Relaxed structures from a DFT study of interstitial Cu in BeO (P63mc)

They can include metastable forms and reference structures, such as a clean host or a free molecule. Learned potentials proposed many of the starting structures, and made any amorphous part.

A periodic cell (Be112CuO112, net moment 1 μB), relaxed in r2SCAN:
225
Lattice="-1.3454 11.6517 -4.3705 -9.4179 6.991 4.3705 9.4179 -2.3303 8.741" pbc="T T T"
O -1.337 8.55 -2.716
O -2.68 10.859 -2.708
O 0.003 10.879 -2.71
O -4.001 13.173 -2.676
Be -1.337 10.099 -2.176
Be -2.662 12.412 -2.176
O -1.31 5.454 -0.555
O 0.146 3.106 -0.533
O -2.653 7.844 -0.532
O 0.009 7.775 -0.525
O -4.035 10.119 -0.534
O -1.328 10.118 -0.526
O 1.35 10.105 -0.519
O -5.387 12.44 -0.527
O -2.678 12.428 -0.521
O -6.782 14.75 -0.397
Be 0.015 1.537 -0.009
Be -1.202 3.855 -0.031
Be 0.018 6.219 -0.001
Be -2.672 6.304 -0.01
Be 1.353 8.543 -0.003
Be -4.039 8.568 -0.005
Be -1.325 8.574 0.007
Be -5.379 10.882 0.004
Be -2.683 10.881 0.004
Be 0.006 10.889 0.004
Be -6.732 13.185 0.05
Be -4.025 13.204 0.011
Be -8.116 15.555 0.075
O -1.347 3.87 1.641
O -2.705 6.209 1.65
O 1.343 8.528 1.643
O 4.036 8.52 1.634
O -8.049 10.885 1.639
O -9.396 13.218 1.647
O 0.014 1.549 1.652
O 1.359 3.883 1.66
O -5.399 6.229 1.659
O -0.003 6.203 1.65
O 2.692 6.207 1.652
O -4.037 8.547 1.651
O -1.342 8.545 1.659
O -6.732 8.559 1.657
O -5.37 10.879 1.651
O -2.687 10.876 1.654
O -0.004 10.878 1.655
O 2.688 10.863 1.655
O -6.717 13.198 1.676
O -4.034 13.205 1.657
O -1.345 13.209 1.654
O -5.375 15.538 1.666
O -8.082 15.551 1.693
O -4.182 3.861 1.93
Be 1.324 10.075 2.149
Be 4.052 10.072 2.142
Be 1.356 0.782 2.188
Be -2.684 3.092 2.212
Be 0.009 3.099 2.185
Be 2.699 3.106 2.19
Be -1.355 5.426 2.173
Be 1.347 5.431 2.187
Be 4.037 5.434 2.185
Be -4.069 5.459 2.217
Be -5.387 7.781 2.188
Be -2.695 7.768 2.186
Be -0.005 7.753 2.18
Be 2.693 7.755 2.179
Be -6.714 10.107 2.19
Be -4.03 10.099 2.186
Be -1.35 10.097 2.187
Be -8.063 12.428 2.197
Be -5.371 12.425 2.2
Be -2.69 12.43 2.186
Be -0.006 12.434 2.189
Be -9.42 14.762 2.203
Be -6.723 14.761 2.196
Be -4.028 14.76 2.19
Be -8.073 17.104 2.208
O 1.355 0.784 3.841
O 4.043 0.779 3.843
O 0.004 3.106 3.837
O 2.693 3.103 3.836
O 5.387 3.106 3.838
O -1.353 5.427 3.831
O 1.343 5.428 3.837
O 4.034 5.435 3.831
O -0.014 7.742 3.832
O 2.684 7.748 3.832
O 5.386 7.743 3.837
O -8.052 7.758 3.838
O -5.377 7.77 3.839
O -2.692 7.766 3.836
O 1.282 10.023 3.806
O 4.021 10.03 3.783
O -6.681 10.101 3.839
O -4.026 10.095 3.836
O -1.355 10.092 3.837
O -8.051 12.436 3.842
O -5.372 12.429 3.844
O -2.701 12.427 3.836
O -0.051 12.428 3.842
O -6.721 14.758 3.838
O -4.031 14.758 3.836
O -2.684 3.103 3.865
O -6.725 5.436 3.855
O -4.041 5.457 3.873
O 2.49 12.301 3.86
Be 2.616 10.707 4.202
Be 4.042 -0.774 4.372
Be 0.007 1.556 4.375
Be 2.698 1.556 4.378
Be 5.389 1.554 4.376
Be -4.029 3.895 4.398
Be -1.34 3.879 4.376
Be 1.348 3.879 4.372
Be 4.031 3.887 4.359
Be -8.071 6.216 4.38
Be -5.384 6.226 4.392
Be -2.689 6.217 4.378
Be -0.008 6.196 4.363
Be 2.687 6.203 4.368
Be 5.381 6.203 4.372
Be -6.716 8.547 4.373
Be -4.034 8.544 4.372
Be -1.351 8.537 4.365
Be 1.324 8.494 4.359
Be 4.046 8.511 4.357
Be 6.74 8.519 4.377
Be -8.006 10.879 4.38
Be -5.359 10.875 4.376
Be -2.694 10.875 4.368
Be -0.027 10.873 4.361
Be -6.716 13.207 4.374
Be -4.036 13.207 4.372
Be -1.373 13.209 4.373
Be 1.274 13.208 4.382
Be -5.377 15.531 4.362
Be 3.513 12.194 5.132
O 2.693 1.555 6.031
O 5.391 1.552 6.032
O -1.34 3.885 6.023
O 1.344 3.886 6.025
O 4.012 3.905 5.991
O 6.755 3.905 5.989
O -5.382 6.22 6.036
O -2.684 6.217 6.025
O 0.003 6.214 6.011
O 2.683 6.226 6.017
O 5.379 6.215 6.027
O -6.718 8.547 6.025
O -4.031 8.544 6.023
O -1.339 8.545 6.014
O 1.352 8.561 6.009
O 4.035 8.551 6.018
O -5.372 10.872 6.027
O -2.689 10.875 6.017
O 0.005 10.882 6.013
O 2.726 10.946 5.995
O -4.039 13.2 6.02
O -1.362 13.205 6.025
O -2.687 15.524 6.019
O 1.299 13.219 6.064
Be 6.845 0.724 6.453
Be 8.091 3.115 6.531
Be 5.38 3.193 6.513
Be 0.005 7.764 6.544
Be -1.346 10.099 6.542
Be 1.331 10.104 6.546
Be 4.033 0.77 6.568
Be 0.002 3.109 6.56
Be 2.692 3.112 6.556
Be -4.034 5.441 6.558
Be -1.338 5.437 6.552
Be 1.344 5.441 6.555
Be 4.024 5.454 6.56
Be 6.737 5.455 6.558
Be -5.376 7.772 6.563
Be -2.686 7.769 6.555
Be 2.692 7.774 6.553
Be 5.389 7.769 6.558
Be -4.031 10.095 6.559
Be 4.074 10.085 6.575
Be -2.702 12.428 6.556
Be -0.04 12.434 6.57
Be -4.032 14.75 6.554
Be -1.351 14.759 6.564
Be 2.53 12.505 6.811
O 7.219 0.547 7.969
O 5.356 3.473 8.103
O 8.111 -1.636 8.219
O 0 3.109 8.21
O 2.687 3.108 8.215
O -4.039 5.435 8.198
O -1.334 5.434 8.193
O 1.341 5.446 8.207
O 3.996 5.51 8.209
O -2.682 7.77 8.2
O 0.015 7.77 8.183
O 2.688 7.792 8.201
O -1.332 10.109 8.179
O 1.352 10.108 8.19
O -2.692 12.427 8.202
O -0.009 12.429 8.219
O -1.33 14.739 8.213
Cu 5.906 1.768 8.401
Be 6.719 -0.745 8.736
Be -1.343 3.886 8.742
Be 1.339 3.895 8.743
Be 4.007 3.954 8.741
Be -2.684 6.198 8.711
Be -0.002 6.219 8.74
Be 2.675 6.246 8.745
Be -1.321 8.558 8.704
Be 1.349 8.553 8.734
Be -2.678 10.878 8.726
Be 0.003 10.88 8.742
Be -1.352 13.202 8.749
O -2.686 6.166 10.328
O -1.284 8.578 10.315
O 1.336 3.892 10.396
O 0 6.219 10.393
Be 2.671 3.135 10.944
Be -1.341 5.423 10.946
Be 1.344 5.447 10.931
Be 0.031 7.774 10.924

A periodic cell (Be112CuO112, charge +2, net moment 1 μB), relaxed in r2SCAN:
225
Lattice="-1.3454 11.6517 -4.3705 -9.4179 6.991 4.3705 9.4179 -2.3303 8.741" pbc="T T T"
Cu -1.566 11.779 -3.713
O -1.342 8.555 -2.71
O 0.052 10.846 -2.708
O -4.021 13.2 -2.716
O -2.663 10.903 -2.478
Be -1.332 10.035 -2.057
Be -2.772 12.475 -1.96
O -0.008 3.173 -0.623
O -1.351 5.444 -0.539
O -2.688 7.774 -0.528
O 0.001 7.763 -0.529
O -4.04 10.092 -0.508
O -1.32 10.082 -0.463
O 1.355 10.09 -0.522
O -5.376 12.427 -0.527
O -6.714 14.751 -0.536
O -2.716 12.443 -0.395
Be -1.362 3.902 -0.001
Be -2.69 6.221 0.004
Be -0.001 6.214 0.005
Be -4.031 8.544 0.013
Be -1.339 8.526 0.04
Be 1.342 8.537 0.01
Be -5.374 10.876 0.011
Be -6.719 13.202 -0.002
Be -8.045 15.499 0.005
Be -2.694 10.861 0.053
Be 0.02 10.86 0.058
Be -4.061 13.221 0.064
Be -1.338 13.216 0.052
O -4.026 3.882 1.65
O -1.339 3.874 1.644
O 1.333 3.869 1.646
O -5.363 6.215 1.645
O -6.71 8.547 1.638
O 3.998 8.552 1.623
O -8.051 10.907 1.62
O -9.419 13.213 1.647
O -6.723 13.21 1.648
O -8.063 15.528 1.649
O -2.682 6.208 1.654
O 0 6.207 1.655
O 2.682 6.208 1.654
O -4.03 8.538 1.664
O -1.345 8.531 1.676
O 1.332 8.54 1.658
O -5.38 10.875 1.66
O -2.69 10.864 1.687
O 0.003 10.87 1.686
O 2.677 10.881 1.652
O -4.049 13.212 1.694
O -1.338 13.211 1.689
O -5.379 15.536 1.654
O -0.011 1.516 1.891
Be -2.687 3.114 2.194
Be -0.005 3.117 2.206
Be 2.682 3.106 2.199
Be -4.015 5.434 2.185
Be -1.34 5.435 2.191
Be 1.337 5.431 2.192
Be 4.01 5.408 2.186
Be -5.356 7.765 2.186
Be -2.686 7.759 2.2
Be -0.005 7.758 2.201
Be 2.653 7.761 2.188
Be -6.715 10.11 2.179
Be -4.035 10.092 2.201
Be -1.344 10.088 2.21
Be 1.339 10.093 2.202
Be 3.997 10.109 2.17
Be -5.39 12.426 2.197
Be -2.69 12.423 2.198
Be 0.008 12.427 2.204
Be -8.06 12.459 2.184
Be -9.408 14.755 2.196
Be -6.719 14.752 2.185
Be -4.043 14.761 2.194
Be -8.025 17.061 2.213
Be 1.406 0.795 2.313
Be 6.62 8.5 3.468
O 5.325 7.744 3.749
O 4.038 0.778 3.84
O -2.684 3.105 3.847
O 2.687 3.104 3.846
O 5.379 3.117 3.834
O -6.667 5.406 3.808
O -4.018 5.436 3.838
O -1.339 5.432 3.844
O 1.346 5.434 3.843
O 4.033 5.434 3.834
O -8.095 7.751 3.79
O -5.399 7.764 3.841
O -2.695 7.763 3.849
O 0 7.761 3.849
O 2.684 7.769 3.836
O -6.744 10.088 3.831
O -4.046 10.093 3.848
O 1.347 10.094 3.847
O 4.034 10.101 3.824
O -8.073 12.429 3.834
O -5.395 12.416 3.84
O -2.693 12.422 3.846
O 0.006 12.426 3.849
O -6.733 14.752 3.832
O 1.37 0.761 3.909
O 0.003 3.115 3.868
O -1.347 10.092 3.854
O -4.039 14.761 3.857
Be -7.903 6.12 4.342
Be -4.047 13.178 4.349
Be -5.409 15.543 4.345
Be -2.698 15.516 4.321
Be 4.032 -0.772 4.374
Be 2.708 1.559 4.406
Be 5.375 1.567 4.363
Be -4.025 3.882 4.372
Be -1.342 3.886 4.388
Be 1.347 3.888 4.386
Be 4.032 3.886 4.373
Be -5.333 6.213 4.375
Be -2.675 6.212 4.374
Be 0.002 6.211 4.376
Be 2.687 6.213 4.37
Be 5.372 6.205 4.371
Be -4.035 8.544 4.375
Be -1.344 8.54 4.376
Be 1.34 8.542 4.376
Be -6.712 8.568 4.396
Be 4.015 8.553 4.368
Be -8.069 10.886 4.374
Be -5.386 10.868 4.375
Be -2.694 10.864 4.375
Be 0.001 10.867 4.374
Be 2.682 10.876 4.371
Be -6.733 13.203 4.373
Be -1.343 13.181 4.353
O 6.673 -0.741 5.953
O 2.698 1.56 6.041
O 5.373 1.571 6.015
O -1.346 3.886 6.048
O 1.349 3.889 6.04
O 4.038 3.895 6.021
O 6.721 3.904 6.016
O -5.371 6.211 6.018
O -2.682 6.212 6.031
O 0.003 6.214 6.039
O 2.695 6.218 6.023
O 5.388 6.234 6.013
O -6.736 8.535 6.033
O -4.042 8.543 6.02
O -1.342 8.547 6.027
O 1.351 8.546 6.027
O 4.05 8.548 6.011
O -5.398 10.86 6.023
O -2.696 10.874 6.025
O 0.004 10.876 6.025
O 2.701 10.872 6.019
O -4.056 13.17 5.997
O -1.339 13.193 6.014
O 1.357 13.194 6.017
O -2.705 15.513 6.096
Be -1.253 14.705 6.449
Be 6.699 0.812 6.538
Be -4.03 5.435 6.546
Be 1.355 5.443 6.547
Be -2.691 7.776 6.541
Be 0.003 7.776 6.544
Be 2.698 7.771 6.547
Be -1.345 10.102 6.549
Be 1.351 10.1 6.55
Be -2.698 12.412 6.549
Be -4.195 14.667 6.46
Be 4.034 0.784 6.561
Be 0.005 3.108 6.561
Be 2.702 3.111 6.556
Be 5.377 3.121 6.554
Be 8.057 3.144 6.553
Be -1.341 5.44 6.55
Be 4.041 5.445 6.55
Be 6.719 5.445 6.567
Be -5.37 7.764 6.564
Be 5.373 7.769 6.573
Be -4.043 10.094 6.556
Be 4.034 10.096 6.562
Be 0.015 12.411 6.554
Be 2.708 12.418 6.553
O 7.989 -1.5 7.986
O 4.043 0.775 8.21
O 6.724 0.783 8.193
O -0.002 3.11 8.231
O 2.703 3.107 8.206
O 5.388 3.111 8.204
O -4.045 5.439 8.19
O 1.349 5.447 8.221
O 4.044 5.44 8.202
O -2.695 7.785 8.186
O 0.002 7.776 8.215
O 2.698 7.774 8.2
O -1.348 10.117 8.199
O 1.347 10.112 8.199
O -2.692 12.448 8.201
O -0.004 12.449 8.211
O -1.341 14.792 8.163
O -1.338 5.439 8.251
Be 6.681 -0.746 8.737
Be 2.7 1.546 8.734
Be 5.378 1.565 8.739
Be 1.369 3.876 8.696
Be 4.052 3.889 8.731
Be -2.73 6.244 8.687
Be 0.019 6.237 8.682
Be 2.718 6.228 8.716
Be -1.363 8.57 8.706
Be 1.366 8.567 8.711
Be -2.698 10.881 8.736
Be 0 10.88 8.736
Be -1.359 13.182 8.766
O 1.378 3.868 10.361
O -1.37 8.578 10.357
O 0.016 6.243 10.464
Be -1.441 5.498 10.705
Be 1.441 5.39 10.818
Be 0.001 7.95 10.827
Be 2.752 3.075 10.89
Be -0.01 6.334 12.213

A periodic cell (Be112CuO112, charge -4, net moment 1 μB), relaxed in r2SCAN:
225
Lattice="-1.3454 11.6517 -4.3705 -9.4179 6.991 4.3705 9.4179 -2.3303 8.741" pbc="T T T"
O -1.347 8.547 -2.707
O -2.83 10.72 -2.613
O 0.064 10.79 -2.646
Be -1.371 10.129 -2.137
Be -2.953 12.172 -1.856
O -4.261 12.998 -1.936
O 0.021 3.149 -0.705
O -1.346 5.489 -0.553
O -2.695 7.781 -0.532
O 0.011 7.786 -0.531
O -4.098 10.057 -0.468
O -1.348 10.084 -0.479
O 1.366 10.086 -0.52
O -6.694 14.712 -0.53
O -5.622 12.287 -0.325
O -2.724 12.31 -0.26
Be -4.118 13.179 -0.206
Be -2.667 6.202 -0.009
Be -0.021 6.208 0.005
Be -4.048 8.521 0.018
Be -1.338 8.542 0.008
Be 1.353 8.555 0.006
Be 0.002 10.884 0.023
Be -8.041 15.568 -0.021
Be -1.361 3.603 0.128
Be -5.446 10.807 0.096
Be -2.703 10.817 0.126
Be -6.805 13.196 0.079
O -1.803 2.232 0.795
Cu -0.2 1.437 1.502
O -3.984 3.84 1.598
O -5.354 6.2 1.63
O -2.683 6.252 1.648
O -6.682 8.546 1.583
O 4.052 8.578 1.645
O -8.053 10.89 1.608
O 2.692 10.896 1.64
O -9.43 13.214 1.648
O 1.424 3.999 1.66
O 0.045 6.306 1.663
O 2.719 6.269 1.659
O -4.031 8.531 1.665
O -1.335 8.553 1.668
O 1.367 8.581 1.663
O -5.388 10.834 1.725
O -2.701 10.818 1.745
O 0.002 10.87 1.681
O -6.768 13.216 1.716
O -4.082 13.199 1.702
O -8.056 15.511 1.653
O -5.394 15.539 1.658
O -1.215 4.121 1.753
O -1.349 13.2 1.81
Be -2.503 2.881 2.062
Be -2.694 12.457 2.136
Be 1.442 0.734 2.238
Be 2.671 3.099 2.172
Be -3.986 5.387 2.167
Be -1.313 5.544 2.224
Be 1.374 5.501 2.189
Be 4.043 5.457 2.185
Be -5.367 7.741 2.181
Be -2.69 7.774 2.188
Be 0.024 7.811 2.191
Be 2.715 7.807 2.19
Be -6.738 10.081 2.2
Be -4.045 10.077 2.235
Be -1.34 10.103 2.216
Be 1.353 10.127 2.192
Be 4.045 10.13 2.157
Be -8.093 12.431 2.211
Be -5.386 12.43 2.191
Be -0.042 12.452 2.181
Be -4.046 14.732 2.152
Be -9.417 14.771 2.184
Be -6.728 14.761 2.197
Be -8.044 17.056 2.164
Be 0.052 3.297 2.298
O -7.933 7.762 3.59
Be -0.041 1.552 3.657
O 4.047 0.776 3.811
O 2.699 3.114 3.837
O 5.378 3.141 3.806
O -6.588 5.362 3.785
O -3.986 5.437 3.82
O 1.368 5.486 3.848
O 4.037 5.458 3.834
O -5.349 7.764 3.819
O -2.679 7.79 3.84
O 0.017 7.806 3.846
O 2.702 7.805 3.84
O 5.372 7.798 3.845
O -6.732 10.098 3.84
O 1.363 10.116 3.843
O 4.064 10.142 3.832
O -8.081 12.435 3.847
O -4.052 14.759 3.825
O 1.428 0.743 3.887
O -2.649 3.165 3.93
O 0.03 3.228 3.939
O -1.324 5.519 3.882
Be -9.382 8.477 3.946
O -4.042 10.094 3.872
O -1.335 10.109 3.861
O -5.398 12.427 3.864
O -2.712 12.427 3.875
O 0.014 12.423 3.867
O -6.723 14.768 3.853
Be 5.356 1.585 4.309
Be -5.384 6.182 4.332
Be -6.736 8.527 4.343
Be -1.35 13.206 4.348
Be -2.688 15.505 4.31
Be 4.033 -0.77 4.353
Be 2.686 1.558 4.386
Be -3.995 3.872 4.356
Be -1.339 3.907 4.402
Be 1.361 3.903 4.405
Be 4.029 3.899 4.353
Be -2.681 6.225 4.365
Be 0.016 6.242 4.379
Be 2.702 6.244 4.366
Be 5.39 6.263 4.373
Be -4.038 8.541 4.368
Be -1.339 8.562 4.369
Be 1.36 8.572 4.372
Be 4.07 8.586 4.392
Be 6.809 8.75 4.436
Be -8.114 10.842 4.381
Be -5.402 10.877 4.379
Be -2.698 10.895 4.373
Be 0.012 10.894 4.378
Be 2.726 10.892 4.385
Be -6.737 13.209 4.376
Be -4.043 13.209 4.368
Be 1.352 13.196 4.38
Be -5.374 15.542 4.359
Be -8.556 6.705 4.667
O 5.325 1.606 5.914
O -2.684 15.493 5.916
O 2.688 1.561 6.03
O 1.365 3.891 6.04
O 4.02 3.883 6.003
O 6.717 3.893 6.006
O -5.357 6.207 6.006
O -2.691 6.227 6.018
O 0.007 6.226 6.025
O 2.678 6.202 6.015
O 5.343 6.165 6.027
O -6.638 8.535 6.002
O 3.965 8.494 6.049
O -4.014 8.556 6.012
O -1.345 8.56 6.011
O 1.327 8.551 6.02
O 2.651 10.848 6.034
O -5.373 10.893 6.024
O -2.692 10.895 6.023
O -0.014 10.884 6.023
O -4.035 13.223 6.033
O -1.335 13.214 6.029
O 1.371 13.182 6.015
O -1.346 3.9 6.059
Be 6.694 0.854 6.382
Be 4.029 0.799 6.539
Be -0.003 3.063 6.53
Be 5.372 3.122 6.534
Be -4.04 5.428 6.528
Be -1.348 5.432 6.538
Be 1.344 5.421 6.545
Be 4.021 5.41 6.547
Be -5.356 7.756 6.532
Be -2.69 7.78 6.526
Be -0.007 7.778 6.536
Be -4.04 10.12 6.537
Be -1.356 10.125 6.543
Be 2.686 3.098 6.557
Be 8.066 3.109 6.58
Be 6.726 5.445 6.555
Be 2.652 7.737 6.556
Be 5.29 7.689 6.607
Be 1.309 10.115 6.562
Be 2.751 12.408 6.556
Be -2.682 12.46 6.56
Be 0.013 12.451 6.561
Be -4.012 14.788 6.573
Be -1.328 14.784 6.57
Be 3.854 9.985 6.745
O 8.008 -1.593 7.808
O 6.601 0.921 7.902
O 4.023 0.782 8.188
O 0.007 3.11 8.201
O 2.699 3.095 8.196
O 5.367 3.139 8.181
O -4.046 5.438 8.172
O -1.352 5.447 8.173
O 1.347 5.418 8.177
O 4.027 5.419 8.191
O 2.639 7.719 8.196
O -2.698 7.797 8.154
O -0.012 7.783 8.163
O -1.368 10.132 8.178
O 1.273 10.108 8.206
O -2.689 12.463 8.211
O 0 12.451 8.209
O -1.368 14.81 8.212
Be 6.848 -0.657 8.383
Be 5.392 1.565 8.683
Be 1.344 3.852 8.718
Be 4.039 3.873 8.741
Be -2.714 6.233 8.656
Be 0.009 6.221 8.669
Be 2.689 6.193 8.71
Be -1.35 8.579 8.681
Be 1.335 8.555 8.722
Be -2.698 10.911 8.732
Be -0.032 10.906 8.744
Be -1.327 13.286 8.751
O 1.366 3.849 10.336
O 0.028 6.227 10.269
O -2.731 6.254 10.251
O -1.342 8.582 10.285
Be -1.362 5.416 10.673
Be 1.413 5.399 10.792
Be -0.006 7.805 10.829
Be 2.72 3.088 10.965

A periodic cell (Be52CuO52, charge +1), relaxed in r2SCAN with forces of up to 0.14 eV/Å left:
105
Lattice="6.7271 6.991 0 -2.6908 9.3213 0 4.0363 2.3303 8.741" pbc="T T T"
Be -1.309 8.582 0.016
Be 1.245 13.174 0.087
Be 5.4 6.407 0.157
Be 4.194 13.16 0.153
O 1.366 3.915 1.627
O 4.048 3.918 1.649
O 0.023 6.239 1.633
O 2.717 6.239 1.612
O 1.365 8.576 1.631
O 4.055 8.586 1.624
O 6.742 8.579 1.636
O 0.017 10.905 1.637
O 2.705 10.921 1.62
O 5.408 10.902 1.63
O 5.381 6.27 1.712
O -1.323 8.577 1.651
O 4.071 13.209 1.707
Be 2.691 3.133 2.187
Be 1.368 5.465 2.166
Be 4.039 5.476 2.211
Be 0.021 7.792 2.166
Be 2.717 7.801 2.157
Be 5.392 7.834 2.208
Be -1.335 10.131 2.168
Be 1.363 10.128 2.18
Be 4.061 10.132 2.162
Be 6.751 10.132 2.171
Be 5.426 12.434 2.21
Be 2.706 12.454 2.202
Be 4.064 14.795 2.208
O 2.708 3.154 3.803
O 1.37 5.471 3.807
O 4.056 5.465 3.83
O 0.004 7.781 3.802
O 2.725 7.781 3.787
O 5.389 7.806 3.829
O 8.07 7.797 3.804
O 1.367 10.126 3.832
O 4.073 10.118 3.788
O 6.754 10.133 3.814
O 5.402 12.444 3.83
O 2.709 12.482 3.808
O 4.055 14.797 3.836
Be 1.375 8.527 4.31
Be 4.042 8.578 4.349
Be 6.719 8.591 4.328
Be -0.011 10.931 4.318
Be 2.764 10.934 4.33
Be 6.746 13.206 4.329
Be 5.402 15.57 4.313
Be 1.366 3.924 4.354
Be 4.055 3.912 4.359
Be 2.715 6.237 4.358
Be 5.395 6.25 4.362
Be 5.405 10.895 4.361
Be 4.061 13.241 4.364
O 1.363 8.289 5.915
O 9.203 8.712 5.923
O 2.972 11.056 5.906
O 4.067 3.896 6.007
O 2.738 6.201 6.008
O 5.405 6.247 6.013
O 4.029 8.574 6.003
O 6.665 8.589 5.985
O 5.444 10.897 6.009
O 8.076 10.936 6.006
O 6.725 13.166 5.986
O 4.088 13.295 6.012
O 5.425 15.591 6.005
Be 7.977 7.867 6.377
Cu 1.408 10.134 6.406
Be 6.737 14.661 6.371
Be 2.685 3.175 6.526
Be 4.066 5.444 6.533
Be 2.723 7.745 6.527
Be 5.359 7.798 6.529
Be 4.096 10.14 6.524
Be 6.751 10.145 6.531
Be 5.386 12.436 6.527
Be 2.753 12.486 6.524
Be 8.102 12.452 6.527
Be 4.053 14.805 6.54
Be 6.802 16.376 7.701
O 4.061 5.462 8.19
O 6.733 5.462 8.203
O 2.726 7.786 8.206
O 5.413 7.798 8.188
O 8.165 7.77 8.171
O 4.044 10.128 8.194
O 6.755 10.124 8.191
O 9.435 10.15 8.204
O 2.704 12.441 8.194
O 5.4 12.468 8.19
O 8.083 12.481 8.187
O 6.751 14.868 8.172
O 8.011 17.075 8.441
Be 4.067 3.926 8.73
Be 5.379 6.245 8.73
Be 4.072 8.577 8.729
Be 6.715 8.598 8.727
Be 5.397 10.906 8.728
Be 8.082 10.93 8.729
Be 4.041 13.214 8.734
Be 6.741 13.203 8.732
Be 9.451 13.215 8.73

A periodic cell (Be52CuO52, charge -1), relaxed in r2SCAN with forces of up to 0.25 eV/Å left:
105
Lattice="6.7271 6.991 0 -2.6908 9.3213 0 4.0363 2.3303 8.741" pbc="T T T"
Be 5.407 6.198 0.004
Be -1.353 8.488 0.005
Be 2.705 10.851 0.016
Be 4.058 13.174 0.018
Be 1.28 3.887 0.121
O 2.548 3 0.187
Be -0.034 10.714 0.202
O 0.011 6.205 1.634
O 2.71 6.19 1.647
O 1.392 8.492 1.641
O 4.048 8.53 1.644
O 6.738 8.562 1.625
O 5.361 10.858 1.646
O 5.415 6.214 1.676
O -1.345 8.508 1.676
O 2.697 10.839 1.671
O 1.421 13.23 1.684
O 4.065 13.199 1.69
O 1.233 3.951 1.77
O 0.038 10.702 1.778
Be 2.691 3.09 1.997
Be 0.046 7.732 2.144
Be 4.051 5.412 2.177
Be 1.346 5.451 2.225
Be 2.72 7.735 2.188
Be 5.4 7.784 2.157
Be 1.385 10.026 2.241
Be -1.362 10.097 2.172
Be 4.036 10.086 2.192
Be 6.7 10.109 2.223
Be 2.694 12.409 2.185
Be 5.404 12.41 2.181
Be 4.051 14.733 2.202
O 8.055 7.859 3.741
O 2.711 3.116 3.813
O 4.035 5.434 3.813
O 0.072 7.731 3.756
O 2.728 7.753 3.84
O 5.39 7.799 3.791
O 4.044 10.091 3.846
O 2.678 12.386 3.809
O 5.418 12.399 3.807
O 1.372 5.446 3.853
O 1.359 10.055 3.87
O 6.723 10.099 3.855
O 4.073 14.772 3.96
Be 5.591 15.662 4.149
Be 4.046 3.866 4.342
Be 5.291 6.271 4.285
Be 1.378 3.876 4.351
Be 2.7 6.207 4.386
Be 1.374 8.51 4.418
Be 4.045 8.549 4.384
Be 6.735 8.566 4.356
Be 2.688 10.84 4.401
Be 0.022 10.912 4.353
Be 5.396 10.856 4.394
Be 4.039 13.069 4.382
Be 6.747 13.186 4.365
O 5.691 15.895 5.649
Be 4.24 15.243 5.677
O 5.338 6.326 5.878
O 3.982 12.723 5.889
O 4.082 3.895 6.016
O 2.716 6.196 6.024
O 1.361 8.486 6.037
O 4.047 8.532 6.031
O 6.756 8.542 6.011
O 9.488 8.637 6.028
O 2.653 10.753 6.042
O 5.433 10.779 6.035
O 8.106 10.868 6.019
O 6.755 13.14 5.982
Be 4.098 5.446 6.531
Be 8.157 7.857 6.527
Be 2.665 12.306 6.549
Be 5.402 12.352 6.514
Be 8.089 12.424 6.542
Be 2.735 3.144 6.554
Be 2.68 7.749 6.563
Be 5.397 7.781 6.559
Be 1.332 10.023 6.553
Be 4.042 10.066 6.56
Be 6.769 10.078 6.552
Be 6.464 14.714 6.563
Cu 4.417 14.239 7.197
O 4.048 5.436 8.193
O 2.719 7.746 8.22
O 5.404 7.734 8.21
O 8.107 7.773 8.195
O 4.051 10.068 8.221
O 6.757 10.064 8.205
O 9.439 10.094 8.216
O 2.682 12.361 8.239
O 5.389 12.376 8.244
O 8.083 12.402 8.202
O 8.075 17.049 8.226
O 6.8 14.724 8.276
Be 4.052 3.884 8.729
Be 4.056 8.515 8.738
Be 6.754 8.51 8.736
Be 5.415 10.831 8.74
Be 8.088 10.86 8.735
Be 9.416 13.185 8.731
Be 5.373 15.498 8.696
